Relaxed structures: NbWOs6

In NbWOs6, a fraction x of the Nb atoms was replaced by Cr. Every composition used one cell of 16 atoms with 2 of these sites, and the atoms and the lattice relaxed.

NbWOs6 (P-3m1), relaxed in r2SCAN (VASP):
{"group": "P-3m1", "cell": {"a": 5.541, "c": 8.85}, "sites": [["Nb", "2d", "1/3", "2/3", 0.1199], ["Os", "6i", 0.1646, 0.3292, 0.8713], ["Os", "6i", 0.1668, 0.3336, 0.3788], ["W", "2d", "1/3", "2/3", 0.6302]]}

NbWOs6 (P-3m1), relaxed in SG4 (VASP):
{"group": "P-3m1", "cell": {"a": 5.515, "c": 8.809}, "sites": [["Nb", "2d", "1/3", "2/3", 0.1216], ["Os", "6i", 0.1648, 0.3296, 0.8719], ["Os", "6i", 0.1664, 0.3328, 0.3779], ["W", "2d", "1/3", "2/3", 0.6284]]}

NbCrW2Os12 (P3m1), relaxed in PBEsol (VASP):
{"group": "P3m1", "cell": {"a": 5.482, "c": 8.725}, "sites": [["Cr", "1a", 0, 0, 0.1274], ["Nb", "1c", "2/3", "1/3", 0.3773], ["Os", "3d", 0.0022, 0.5011, 0.1227], ["Os", "3d", 0.0044, 0.5022, 0.6277], ["Os", "3d", 0.1643, 0.3285, 0.8789], ["Os", "3d", 0.1655, 0.3309, 0.3707], ["W", "1a", 0, 0, 0.6221], ["W", "1c", "2/3", "1/3", 0.8731]]}

NbCrW2Os12 (P3m1), relaxed in SG4 (VASP):
{"group": "P3m1", "cell": {"a": 5.479, "c": 8.725}, "sites": [["Cr", "1a", 0, 0, 0.1274], ["Nb", "1c", "2/3", "1/3", 0.3773], ["Os", "3d", 0.0022, 0.5011, 0.1227], ["Os", "3d", 0.0044, 0.5022, 0.6276], ["Os", "3d", 0.1644, 0.3288, 0.8789], ["Os", "3d", 0.1655, 0.3311, 0.3708], ["W", "1a", 0, 0, 0.6222], ["W", "1c", "2/3", "1/3", 0.8731]]}

CrWOs6 (P-3m1), relaxed in PBEsol (VASP):
{"group": "P-3m1", "cell": {"a": 5.443, "c": 8.635}, "sites": [["Cr", "2d", "1/3", "2/3", 0.1267], ["Os", "6i", 0.1674, 0.3347, 0.3707], ["Os", "6i", 0.1686, 0.3372, 0.8789], ["W", "2d", "1/3", "2/3", 0.6233]]}

CrWOs6 (P-3m1), relaxed in SG4 (VASP):
{"group": "P-3m1", "cell": {"a": 5.441, "c": 8.635}, "sites": [["Cr", "2d", "1/3", "2/3", 0.1267], ["Os", "6i", 0.1673, 0.3346, 0.3707], ["Os", "6i", 0.1685, 0.337, 0.8789], ["W", "2d", "1/3", "2/3", 0.6233]]}
